Trigonal TbNi12B6 from first principles

The starting structure is Materials Project mp-1106328.

VASP relaxed the atoms and the lattice in PBE, with PBE PAW potentials (B, Ni_pv, Tb_3), a 520 eV cutoff, Gaussian smearing of 0.1 eV and 5×5×5 k-points along the computed cell's own vectors. The spins are collinear and spin–orbit coupling is left out, so no moment has an orbital part. An atom's moment is the part within a sphere round it, so the atoms' moments needn't add up to the cell's.

Computing times, on virtual CPUs of a shared server
Method | k-points | Work | Runs | Total CPU time
PBE (VASP) | 5×5×5 | 1 cell of 19 atoms, relaxed | 4 | 2.3 h
A total includes any relaxation, mostly from another method's geometry, and further runs for band edges, spin states, other properties or references, whose cells and meshes can differ.

The 4f electrons of Tb are frozen in the core, as in Tb³⁺, so no computed moment includes theirs. By Hund's rules the free ion has 9 μB, from spin and orbit together, and a crystal's field can lower that. The PBE formation energy is against the pure elements, each relaxed by the same method, and has no fitted corrections. In a test on known compounds, such values lay typically 0.05 eV per atom from measured enthalpies, and over 0.18 in one case of ten. It doesn't show whether the crystal is stable against other compounds.

The crystal is trigonal (R-3m). Its 19-atom cell in extended XYZ format, in Å:
19
Lattice="4.7373 2.7351 2.4557 -4.7373 2.7351 2.4557 0 -5.4702 2.4557" pbc="T T T"
B -2.066 -1.193 4.559
B 0 2.386 4.559
B 2.066 -1.193 4.559
B 2.066 1.193 2.808
B 0 -2.386 2.808
B -2.066 1.193 2.808
Ni 3.505 0 3.683
Ni -1.752 -3.035 3.683
Ni -1.752 3.035 3.683
Ni 1.752 3.035 3.683
Ni 1.752 -3.035 3.683
Ni -3.505 0 3.683
Ni 1.264 0.73 4.685
Ni 0 -1.46 4.685
Ni -1.264 0.73 4.685
Ni -1.264 -0.73 2.682
Ni 0 1.46 2.682
Ni 1.264 -0.73 2.682
Tb 0 0 0

Spin moments in μB, without the 4f electrons of Tb, in the same order of atoms:
PBE: 0.00 0.00 0.00 0.00 0.00 0.00 0.00 0.00 0.00 0.00 0.00 0.00 0.00 0.00 0.00 0.00 0.00 0.00 0.00

Net spin moment of the 19-atom cell, without the 4f electrons of Tb: PBE gives 0.00 μB
Formation energy: PBE gives −0.391 eV/atom
Volume: PBE gives 10.05 Å³ per atom

In PBE the state given has no atom with a moment of 0.1 μB or more, and no gap or one of under 0.1 eV. Its spins started with sizes of 1.5 μB on Ni. The crystal was first relaxed from a start with parallel spins, and two other patterns of signs were then tried at that geometry. Both ended with much the same moments as the first. An order that wasn't tried may lie lower. The relaxation kept the symmetry of the atoms and their starting spins. Any distortions of under 0.02 Å were then averaged out.